Relaxed structures: Al6C3N2

In Al6C3N2, one Al atom in 24 (next to 1 N) was replaced by Nb or Re. All runs used one cell of 44 atoms, in which the atoms and the lattice relaxed.

Nb substituting for Al (next to 1 N) in Al6C3N2 (R-3m), 1 in 24, spin-polarized, relaxed in PBEsol (doubtful):
{"group": "R3m", "cell": {"a": 6.544, "c": 40.32}, "sites": [["Al", "3a", 0, 0, 0.0868], ["Al", "3a", 0, 0, 0.1903], ["Al", "3a", 0, 0, 0.308], ["Al", "3a", 0, 0, 0.8104], ["Al", "3a", 0, 0, 0.9131], ["Al", "9b", 0.0001, 0.5001, 0.9132], ["Al", "9b", 0.0014, 0.5007, 0.8113], ["Al", "9b", 0.0015, 0.5007, 0.6904], ["Al", "9b", 0.0099, 0.505, 0.0877], ["Al", "9b", 0.1668, 0.3337, 0.5231], ["Al", "9b", 0.1688, 0.3377, 0.642], ["C", "3a", 0, 0, 0.1348], ["C", "3a", 0, 0, 0.865], ["C", "3a", 0, 0, 0.9997], ["C", "9b", 0.0014, 0.5007, 0.1353], ["C", "9b", 0.0087, 0.5043, 0.9983], ["C", "9b", 0.1668, 0.3336, 0.1984], ["N", "3a", 0, 0, 0.2625], ["N", "3a", 0, 0, 0.7398], ["N", "9b", 0.1669, 0.3338, 0.5966], ["N", "9b", 0.1673, 0.3346, 0.0695], ["Nb", "3a", 0, 0, 0.692]]}

Nb substituting for Al (next to 1 N) in Al6C3N2 (R-3m), 1 in 24, spin-polarized, relaxed in r2SCAN+D3(BJ):
{"group": "R3m", "cell": {"a": 6.514, "c": 40.245}, "sites": [["Al", "3a", 0, 0, 0.087], ["Al", "3a", 0, 0, 0.1896], ["Al", "3a", 0, 0, 0.6925], ["Al", "3a", 0, 0, 0.8096], ["Al", "3a", 0, 0, 0.9132], ["Al", "9b", 0.0003, 0.5002, 0.087], ["Al", "9b", 0.0005, 0.5002, 0.8103], ["Al", "9b", 0.0018, 0.5009, 0.6914], ["Al", "9b", 0.1668, 0.3336, 0.6433], ["Al", "9b", 0.1676, 0.3352, 0.5218], ["Al", "9b", 0.1723, 0.3446, 0.2452], ["C", "3a", 0, 0, 0.0004], ["C", "3a", 0, 0, 0.1349], ["C", "3a", 0, 0, 0.8654], ["C", "9b", 0.0003, 0.5001, 0.1349], ["C", "9b", 0.1676, 0.3352, 0.1978], ["C", "9b", 0.1718, 0.3436, 0.3356], ["N", "3a", 0, 0, 0.2589], ["N", "3a", 0, 0, 0.7377], ["N", "9b", 0.0002, 0.5001, 0.7368], ["N", "9b", 0.0021, 0.501, 0.2641], ["Nb", "3a", 0, 0, 0.3065]]}

Re substituting for Al (next to 1 N) in Al6C3N2 (R-3m), 1 in 24, spin-polarized, relaxed in r2SCAN:
{"group": "R3m", "cell": {"a": 6.535, "c": 40.076}, "sites": [["Al", "3a", 0, 0, 0.0862], ["Al", "3a", 0, 0, 0.1894], ["Al", "3a", 0, 0, 0.6919], ["Al", "3a", 0, 0, 0.8098], ["Al", "3a", 0, 0, 0.9136], ["Al", "9b", 0.0001, 0.5, 0.31], ["Al", "9b", 0.0005, 0.5003, 0.8101], ["Al", "9b", 0.0007, 0.5003, 0.0864], ["Al", "9b", 0.1673, 0.3346, 0.5222], ["Al", "9b", 0.1673, 0.3347, 0.0237], ["Al", "9b", 0.1726, 0.3452, 0.2463], ["C", "3a", 0, 0, 0.1347], ["C", "3a", 0, 0, 0.8653], ["C", "3a", 0, 0, 0.9997], ["C", "9b", 0.0004, 0.5002, 0.1349], ["C", "9b", 0.167, 0.3341, 0.1984], ["C", "9b", 0.1717, 0.3433, 0.3351], ["N", "3a", 0, 0, 0.2617], ["N", "3a", 0, 0, 0.7374], ["N", "9b", 0.0024, 0.5012, 0.264], ["N", "9b", 0.1668, 0.3336, 0.0696], ["Re", "3a", 0, 0, 0.3084]]}

Re substituting for Al (next to 1 N) in Al6C3N2 (R-3m), 1 in 24, spin-polarized, relaxed in PBEsol:
{"group": "R3m", "cell": {"a": 6.537, "c": 40.096}, "sites": [["Al", "3a", 0, 0, 0.0861], ["Al", "3a", 0, 0, 0.1895], ["Al", "3a", 0, 0, 0.6919], ["Al", "3a", 0, 0, 0.8097], ["Al", "3a", 0, 0, 0.9136], ["Al", "9b", 0.0005, 0.5003, 0.81], ["Al", "9b", 0.0006, 0.5003, 0.0862], ["Al", "9b", 0.1669, 0.3338, 0.6432], ["Al", "9b", 0.1672, 0.3343, 0.0238], ["Al", "9b", 0.1673, 0.3345, 0.5223], ["Al", "9b", 0.1725, 0.3449, 0.2466], ["C", "3a", 0, 0, 0.1347], ["C", "3a", 0, 0, 0.8653], ["C", "3a", 0, 0, 0.9998], ["C", "9b", 0.0005, 0.5002, 0.1349], ["C", "9b", 0.167, 0.3339, 0.1985], ["C", "9b", 0.1706, 0.3412, 0.3349], ["N", "3a", 0, 0, 0.2617], ["N", "3a", 0, 0, 0.7376], ["N", "9b", 0.0019, 0.501, 0.2638], ["N", "9b", 0.1668, 0.3337, 0.0698], ["Re", "3a", 0, 0, 0.3084]]}

Re substituting for Al (next to 1 N) in Al6C3N2 (R-3m), 1 in 24, spin-polarized, relaxed in r2SCAN+D3(BJ):
{"group": "R3m", "cell": {"a": 6.511, "c": 39.938}, "sites": [["Al", "3a", 0, 0, 0.0861], ["Al", "3a", 0, 0, 0.1894], ["Al", "3a", 0, 0, 0.692], ["Al", "3a", 0, 0, 0.8097], ["Al", "3a", 0, 0, 0.9136], ["Al", "9b", 0.0001, 0.5001, 0.31], ["Al", "9b", 0.0005, 0.5003, 0.8101], ["Al", "9b", 0.0007, 0.5004, 0.0863], ["Al", "9b", 0.1673, 0.3346, 0.5221], ["Al", "9b", 0.1674, 0.3348, 0.0237], ["Al", "9b", 0.1725, 0.345, 0.2463], ["C", "3a", 0, 0, 0.1347], ["C", "3a", 0, 0, 0.8654], ["C", "3a", 0, 0, 0.9998], ["C", "9b", 0.0004, 0.5002, 0.1349], ["C", "9b", 0.167, 0.3341, 0.1984], ["C", "9b", 0.1717, 0.3433, 0.3352], ["N", "3a", 0, 0, 0.2614], ["N", "3a", 0, 0, 0.7375], ["N", "9b", 0.0023, 0.5011, 0.264], ["N", "9b", 0.1668, 0.3336, 0.0696], ["Re", "3a", 0, 0, 0.3082]]}
